Relaxed structures: NaHg

The amount of Cd in NaHg was varied, by putting it in place of one Na atom (14-fold site) in cells of 32, 16 and 8 atoms. In each cell the atoms and the lattice relaxed.

NaHg (Cmcm), relaxed in r2SCAN (VASP):
{"group": "Cmcm", "cell": {"a": 7.223, "b": 10.649, "c": 5.201}, "sites": [["Hg", "8g", 0.2101, 0.0912, 0.75], ["Na", "4c", 0, 0.1792, 0.25], ["Na", "4c", 0, 0.376, 0.75]]}

Cd substituting for Na (14-fold site) in NaHg (Cmcm), 6.25% Cd, relaxed in PBE (VASP):
{"group": "Fmm2", "cell": {"a": 10.696, "b": 14.226, "c": 22.03}, "sites": [["Cd", "4a", 0, 0, 0.4423], ["Hg", "8c", 0, 0.1106, 0.0763], ["Hg", "8c", 0, 0.1124, 0.5792], ["Hg", "8c", 0, 0.1341, 0.3286], ["Hg", "8c", 0, 0.1404, 0.8279], ["Hg", "16e", 0.2473, 0.1377, 0.9225], ["Hg", "16e", 0.2498, 0.1113, 0.6719], ["Na", "4a", 0, 0, 0.2072], ["Na", "4a", 0, 0, 0.7092], ["Na", "4a", 0, 0, 0.9412], ["Na", "8b", 0.25, 0.25, 0.0593], ["Na", "8b", 0.25, 0.25, 0.2917], ["Na", "8c", 0, 0.244, 0.4582], ["Na", "8c", 0, 0.248, 0.1913], ["Na", "8d", 0.2448, 0, 0.5395], ["Na", "8d", 0.2499, 0, 0.3091]]}

Cd substituting for Na (14-fold site) in NaHg (Cmcm), 12.5% Cd, relaxed in PBE (VASP):
16
Lattice="-7.1712 0 0 3.5856 -5.4324 5.3263 -3.5856 5.4324 5.3263" pbc="T T T"
Hg -5.56 -1.027 1.332
Hg -1.611 -1.027 1.332
Na -3.586 -1.406 3.95
Na 0 -1.821 4.032
Hg -5.56 1.054 3.986
Hg -1.611 1.054 3.986
Na -3.586 3.612 3.958
Na -7.171 4.027 4.039
Cd 0 -3.986 6.658
Na -3.586 -3.646 6.658
Hg -5.535 -1.066 6.658
Hg -1.636 -1.066 6.658
Na -3.586 1.442 6.658
Na -7.171 1.751 6.658
Hg -5.56 1.054 9.33
Hg -1.611 1.054 9.33

Cd substituting for Na (14-fold site) in NaHg (Cmcm), 12.5% Cd, relaxed in LDA (SIESTA):
16
Lattice="-6.602 0 0 3.301 -5.0433 4.8936 -3.301 5.0433 4.8936" pbc="T T T"
Hg -5.108 -0.89 1.223
Hg -1.494 -0.89 1.223
Na -3.301 -1.411 3.643
Na 0 -1.716 3.686
Hg -5.102 0.903 3.655
Hg -1.5 0.903 3.655
Na -3.301 3.327 3.654
Na -6.602 3.632 3.697
Cd 0 -3.609 6.117
Na -3.301 -3.33 6.117
Hg -5.091 -0.914 6.117
Hg -1.511 -0.914 6.117
Na -3.301 1.422 6.117
Na -6.602 1.682 6.117
Hg -5.102 0.903 8.579
Hg -1.5 0.903 8.579

Cd substituting for Na (14-fold site) in NaHg (Cmcm), 25% Cd, relaxed in PBE (VASP) (doubtful):
8
Lattice="0 0 5.3326 3.494 -5.4905 0 3.494 5.4905 0" pbc="T T T"
Na 3.494 -3.748 1.333
Hg 1.65 -1.025 1.333
Hg 5.338 -1.025 1.333
Cd 3.494 1.592 1.333
Na 3.494 -1.513 3.999
Hg 1.627 1.028 3.999
Hg 5.361 1.028 3.999
Na 3.494 3.663 3.999

Cd substituting for Na (14-fold site) in NaHg (Cmcm), 25% Cd, relaxed in r2SCAN (VASP):
8
Lattice="0 0 5.2028 3.4448 -5.3641 0 3.4448 5.3641 0" pbc="T T T"
Na 3.445 -3.614 1.301
Hg 1.596 -0.987 1.301
Hg 5.294 -0.987 1.301
Cd 3.445 1.524 1.301
Na 3.445 -1.456 3.902
Hg 1.576 0.99 3.902
Hg 5.313 0.99 3.902
Na 3.445 3.539 3.902

Cd substituting for Na (14-fold site) in NaHg (Cmcm), 25% Cd, relaxed in LDA (SIESTA) (doubtful: it relaxed to a cell whose proportions differ from the given one's by over 8%):
8
Lattice="0 0 4.8676 3.0691 -5.314 0 3.0691 5.314 0" pbc="T T T"
Na 3.069 -3.606 1.217
Hg 1.552 -0.874 1.217
Hg 4.586 -0.874 1.217
Cd 3.069 1.783 1.217
Na 3.069 -1.76 3.651
Hg 1.546 0.87 3.651
Hg 4.593 0.87 3.651
Na 3.069 3.591 3.651
